Relaxed structures: PbGaBO4

In PbGaBO4, every Pb atom was replaced by Sr, Sn or Ba. Each began in the structure of PbGaBO4, and the atoms and the lattice relaxed within its symmetry.

SrGaBO4 (Pnma), unstable to distortion according to a learned potential, relaxed in PBEsol (VASP):
{"group": "Pnma", "cell": {"a": 6.122, "b": 5.909, "c": 8.963}, "sites": [["B", "4c", 0.213, 0.75, 0.7395], ["Ga", "4a", 0, 0, 0], ["O", "4c", 0.128, 0.75, 0.0892], ["O", "4c", 0.2333, 0.25, 0.0858], ["O", "8d", 0.1846, 0.545, 0.8111], ["Sr", "4c", 0.0152, 0.75, 0.3501]]}

SnGaBO4 (Pnma), relaxed in PBEsol (VASP):
{"group": "Pnma", "cell": {"a": 7.285, "b": 5.874, "c": 7.911}, "sites": [["B", "4c", 0.2202, 0.75, 0.7286], ["Ga", "4a", 0, 0, 0], ["O", "4c", 0.0995, 0.75, 0.1271], ["O", "4c", 0.1677, 0.25, 0.0888], ["O", "8d", 0.1626, 0.5457, 0.7989], ["Sn", "4c", 0.0915, 0.25, 0.639]]}

BaGaBO4 (Pnma), unstable to distortion according to a learned potential, relaxed in PBEsol (VASP):
{"group": "Pnma", "cell": {"a": 6.446, "b": 6.003, "c": 8.933}, "sites": [["B", "4c", 0.2335, 0.75, 0.7541], ["Ba", "4c", 0.0108, 0.25, 0.6313], ["Ga", "4a", 0, 0, 0], ["O", "4c", 0.0984, 0.75, 0.099], ["O", "4c", 0.21, 0.25, 0.1018], ["O", "8d", 0.2051, 0.5486, 0.8266]]}

BaGaBO4 (Pnma), held on the lattice of PbGaBO4, relaxed in r2SCAN (VASP):
{"group": "Pnma", "cell": {"a": 7.045, "b": 5.921, "c": 8.269}, "sites": [["B", "4c", 0.2435, 0.75, 0.7575], ["Ba", "4c", 0.0429, 0.25, 0.6202], ["Ga", "4a", 0, 0, 0], ["O", "4c", 0.0932, 0.75, 0.1117], ["O", "4c", 0.1782, 0.25, 0.1034], ["O", "8d", 0.2063, 0.5463, 0.8309]]}

BaGaBO4 (Pnma), held on the lattice of PbGaBO4, relaxed in PBEsol (VASP):
{"group": "Pnma", "cell": {"a": 6.957, "b": 5.915, "c": 8.309}, "sites": [["B", "4c", 0.2408, 0.75, 0.755], ["Ba", "4c", 0.0362, 0.25, 0.6226], ["Ga", "4a", 0, 0, 0], ["O", "4c", 0.0972, 0.75, 0.1099], ["O", "4c", 0.1843, 0.25, 0.0994], ["O", "8d", 0.2048, 0.5449, 0.8282]]}
